Hexagonal Mn2InN from first principles

This crystal was modelled from Ti2InN (P63/mmc) by replacing Ti by Mn.

Structure relaxed by PBEsol in our DFT code. Also run on that structure: the hybrid HSE06 (our DFT code). Relaxed separately: the machine-learned potential SevenNet-0.

Computing times, on virtual CPUs of a shared AMD EPYC server
Method | k-points | One run
PBEsol (our DFT code) | 13×13×3 | 43 s on 1 CPU
v2-sregTM (VASP) | 13×13×3 | not given
r2SCAN (GPAW) | 13×13×3 | not given
HSE06 (our DFT code) | 11×11×3 | 32 s on 8 CPUs
SevenNet-0 | n/a | under 1 s on 1 CPU
PBEsol+DMFT (w2dynamics) | 18×18×4 | not given
One run is the wall time to compute the 8-atom cell from scratch, at fixed geometry with those k-points, plus any analysis of its bands, orbitals and charges, which differs between methods. DMFT's k-points and times are for primitive cells, which can have fewer atoms, and one run covers its bands and all the iterations of its loop.

The formation energy's elemental references include antiferromagnetic fcc Mn. HSE06 tends to make a metal's bands too wide and its moments too large, so a GGA is often nearer to measurement. The density of states is a broadened average over interpolated bands, and can be 20% or more from the value at the Fermi level itself. Bulk Mn2InN was computed with parallel spins. At its relaxed geometry under PBEsol, the lower of two antiparallel starts ends about 70 meV per magnetic atom lower, so the moment, gap and stability given are not the ground state's. A review of the runs doubts the formation energy from HSE06 (our DFT code), as the result may owe much to the strain of another method's geometry.

Formation energy (eV/atom): PBEsol gives −0.180, SevenNet-0 gives −0.120
Spin moment per atom (μB): PBEsol gives 0.81, HSE06 gives 1.67
Volume per atom (Å³): PBEsol gives 11.90, SevenNet-0 gives 12.47
Bulk modulus (GPa): PBEsol gives 146, SevenNet-0 gives 81
Density of states at E_F (states/eV per atom): PBEsol gives 0.87, HSE06 gives 0.30
Shear modulus (GPa): PBEsol gives 79, SevenNet-0 gives 25

It has no band gap in PBEsol, and the states at the Fermi level are mainly Mn d. It has none in HSE06 either. Dynamical mean-field theory (PBEsol+DMFT in w2dynamics; U = 6.8 eV and J = 0.76 eV on Mn d; a static U of 6 eV on N p) describes the paramagnet at 600 K. Such results depend on U and J, and some true Mott insulators stay metals. The paramagnet is a metal whose quasiparticles are damped, so its mass enhancement is rough. It has a mass enhancement of 4.1 and unscreened d moments of up to 1.8 μB.

At 0 K, PBEsol finds no imaginary vibration at the zone centre, though SevenNet-0 finds it unstable, with imaginary vibration at the zone centre (down to 261i cm⁻¹).

The crystal is hexagonal (P63/mmc). Its primitive cell in POSCAR format:
Mn2InN
1.0
2.9376 0 0
-1.4688 2.544 0
0 0 12.7379
N Mn In
2 4 2
Direct
0 0 0
0 0 0.5
0.3333 0.6667 0.5752
0.6667 0.3333 0.4248
0.6667 0.3333 0.0752
0.3333 0.6667 0.9248
0.3333 0.6667 0.25
0.6667 0.3333 0.75